Computed properties of Ag8CuSn2 (C2/m)

This crystal was built from Au8CuSn2 (C2/m) by replacing Au by Ag.

Method
r2SCAN: meta-GGA DFT (our DFT code), gave the structure
HSE06: hybrid DFT (our DFT code), relaxed for itself
PBEsol: plane-wave DFT (our DFT code), relaxed for itself
PET-OMat-S: machine-learned potential, relaxed for itself

Computing times, on virtual CPUs of a shared AMD EPYC server
Method | k-points | One run
r2SCAN (our DFT code) | 8×8×5 | 99 s on 2 CPUs
r2SCAN (VASP) | 8×8×5 | not given
PBEsol (our DFT code) | 8×8×5 | 2.1 min on 1 CPU
r2SCAN+SOC (our DFT code) | 8×8×5 | 2.3 min on 8 CPUs
HSEsol (our DFT code) | 8×8×5 | 54 s on 16 CPUs
HSE06 (our DFT code) | 8×8×5 | 54 s on 16 CPUs
PET-OMat-S | n/a | under 1 s on 1 CPU
One run is the wall time to compute the 11-atom cell from scratch, at fixed geometry with those k-points, plus any analysis of its bands, orbitals and charges, which differs between methods.

The cell's proportions changed by 33% as it relaxed. HSE06 tends to make a metal's bands too wide and its moments too large, so a GGA is often nearer to measurement. The density of states is a broadened average over interpolated bands, and can be 20% or more from the value at the Fermi level itself.

Structure
{"space_group": "C2/m (No. 12)", "abc_angstrom": [14.838, 4.162, 6.624], "angles": [90, 106.6, 90], "sites": [["Cu", "2a", 0, 0, 0], ["Sn", "4i", 0.6322, 0, 0.1725], ["Ag", "4i", 0.0869, 0, 0.4466], ["Ag", "4i", 0.8216, 0, 0.0993], ["Ag", "4i", 0.2757, 0, 0.3681], ["Ag", "4i", 0.4548, 0, 0.2747]]}

Stability
At 0 K, PET-OMat-S finds no imaginary vibration in a supercell of 22 atoms. In r2SCAN it is unstable against its elements.

Properties
Property | Method and value
Formation energy (eV/atom) | r2SCAN gives 0.050, HSE06 gives 0.004, PBEsol gives −0.005, PET-OMat-S gives 0.006
Volume per atom (Å³) | r2SCAN gives 17.82, HSE06 gives 18.14, PBEsol gives 17.21, PET-OMat-S gives 18.40
Bulk modulus (GPa) | PET-OMat-S gives 81
Density of states within 0.4 eV of E_F (states/eV per atom) | r2SCAN gives 0.27, HSE06 gives 0.24, PBEsol gives 0.28

It has no band gap in r2SCAN. It has none in HSEsol or HSE06 either.